Relaxed structures: Y6Si2SbTe3

One point defect at a time was put into Y6Si2SbTe3: Si vacancy; Te vacancy (site 2 of 2). The perfect cell has 36 atoms. Its lattice was held, and the atoms relaxed.

A neutral Si vacancy in Y6Si2SbTe3 (P-1), 36-atom cell, relaxed in r2SCAN:
35
Lattice="2.0999 -4.2793 -8.4233 7.3227 -2.138 8.4222 -9.4253 -6.4214 0.0009" pbc="T T T"
Te -1.331 -6.428 -7.022
Si -4.857 -8.571 -5.581
Y -2.112 -8.466 -4.81
Te 1.022 -8.572 -4.21
Te 1.049 -4.278 -4.222
Y -5.224 -6.419 -3.657
Y 4.128 -4.277 -3.699
Si -2.461 -6.423 -2.822
Y 0.477 -10.7 -2.062
Y 0.304 -6.415 -2.117
Y 0.296 -2.143 -2.118
Te -5.982 -8.575 -1.403
Te 3.444 -6.405 -1.411
Y -2.943 -8.418 -0.862
Y 6.483 -6.545 -0.876
Y -2.912 -4.278 -0.931
Sb -0.018 -12.83 -0.015
Sb -0.018 -8.566 -0.015
Sb 0.006 -4.28 -0.002
Y 2.912 -8.546 0.943
Y -6.51 -6.424 0.949
Y 2.915 -4.296 0.94
Te 6.006 -4.28 1.345
Te -3.436 -6.41 1.445
Y -0.3 -10.694 2.11
Y -0.288 -6.417 2.113
Y -0.314 -2.148 2.105
Si 2.454 -6.42 2.826
Si 2.461 -2.13 2.838
Y -4.218 -8.667 3.588
Y 5.215 -6.417 3.642
Te -1.082 -8.548 4.21
Y 2.093 -4.281 4.765
Si 4.86 -4.273 5.59
Te 1.345 -6.42 7.038

A neutral Si vacancy in Y6Si2SbTe3 (P-1), 36-atom cell, relaxed in PBEsol:
35
Lattice="2.0643 -4.2152 -8.2985 7.2129 -2.1061 8.3009 -9.2804 -6.326 -0.0024" pbc="T T T"
Te -1.306 -6.333 -6.917
Si -4.781 -8.441 -5.499
Y -2.063 -8.355 -4.742
Te 1.037 -4.214 -4.157
Te 1.008 -8.441 -4.149
Y -5.166 -6.324 -3.591
Y 4.064 -4.212 -3.625
Si -2.428 -6.324 -2.786
Y 0.309 -6.32 -2.093
Y 0.301 -2.11 -2.093
Y 0.455 -10.54 -2.044
Te -5.907 -8.445 -1.382
Te 3.376 -6.312 -1.388
Y -2.906 -8.309 -0.85
Y 6.374 -6.433 -0.855
Y -2.879 -4.215 -0.901
Sb -0.017 -8.436 -0.012
Sb 9.264 -6.315 -0.009
Sb 0.006 -4.216 -0.003
Y 2.879 -8.419 0.914
Y -6.398 -6.328 0.919
Y 2.881 -4.232 0.912
Te 5.922 -4.213 1.336
Te -3.372 -6.316 1.416
Y -0.309 -10.535 2.083
Y -0.295 -6.319 2.088
Y -0.323 -2.117 2.08
Si 2.423 -6.325 2.789
Si 2.425 -2.099 2.798
Y -4.135 -8.522 3.533
Y 5.161 -6.32 3.575
Te -1.06 -8.423 4.144
Y 2.041 -4.217 4.709
Si 4.781 -4.211 5.507
Te 1.316 -6.324 6.933

A neutral Te vacancy (site 2 of 2) in Y6Si2SbTe3 (P-1), 36-atom cell, relaxed in r2SCAN:
35
Lattice="2.0999 -4.2793 -8.4233 7.3227 -2.138 8.4222 -9.4253 -6.4214 0.0009" pbc="T T T"
Te -1.33 -6.446 -7.026
Si -4.863 -8.563 -5.601
Y -2.106 -8.557 -4.771
Te 1.05 -4.281 -4.211
Y 4.202 -4.284 -3.662
Y -5.228 -6.421 -3.646
Si -2.459 -10.692 -2.818
Si -2.463 -6.428 -2.83
Y 0.303 -10.699 -2.113
Y 0.298 -6.42 -2.103
Y 0.314 -2.139 -2.109
Te -5.993 -8.555 -1.392
Te 3.428 -6.42 -1.399
Y -2.929 -4.266 -0.952
Y -2.933 -8.572 -0.94
Y 6.51 -6.419 -0.919
Sb -0.024 -8.551 0.008
Sb -9.388 -6.421 0.009
Sb -0.024 -4.288 0.007
Y 2.92 -8.565 0.932
Y -6.464 -6.421 0.938
Y 2.921 -4.273 0.928
Te 5.992 -4.253 1.398
Y -0.312 -10.695 2.11
Y -0.288 -6.419 2.123
Y -0.311 -2.144 2.11
Si 2.441 -6.418 2.822
Si 2.463 -2.137 2.82
Y 5.224 -6.417 3.642
Y -4.207 -8.563 3.657
Te -1.071 -8.549 4.198
Te -1.068 -4.288 4.199
Y 2.093 -4.273 4.772
Si 4.867 -4.277 5.596
Te 1.331 -6.424 7.033

A neutral Te vacancy (site 2 of 2) in Y6Si2SbTe3 (P-1), 36-atom cell, relaxed in PBEsol:
35
Lattice="2.0643 -4.2152 -8.2985 7.2129 -2.1061 8.3009 -9.2804 -6.326 -0.0024" pbc="T T T"
Te -1.303 -6.348 -6.922
Si -4.786 -8.438 -5.515
Y -2.06 -8.422 -4.704
Te 1.033 -4.216 -4.149
Y -5.168 -6.323 -3.578
Y 4.112 -4.222 -3.592
Si -2.428 -10.535 -2.783
Si -2.428 -6.33 -2.792
Y 0.307 -10.54 -2.091
Y 0.307 -6.322 -2.076
Y 0.321 -2.108 -2.085
Te -5.911 -8.429 -1.374
Te 3.366 -6.325 -1.376
Y -2.894 -8.45 -0.926
Y 6.401 -6.325 -0.888
Y -2.89 -4.195 -0.933
Sb -0.023 -8.424 0.007
Sb -9.244 -6.325 0.004
Sb -0.023 -4.224 0.007
Y 2.887 -8.438 0.908
Y -6.371 -6.325 0.908
Y 2.888 -4.209 0.902
Te 5.91 -4.191 1.377
Y -0.322 -10.535 2.085
Y -0.284 -6.323 2.098
Y -0.32 -2.114 2.085
Si 2.409 -6.322 2.785
Si 2.431 -2.103 2.782
Y -4.126 -8.444 3.595
Y 5.167 -6.319 3.577
Te -1.05 -8.423 4.137
Te -1.048 -4.223 4.139
Y 2.044 -4.21 4.716
Si 4.791 -4.213 5.512
Te 1.302 -6.326 6.93
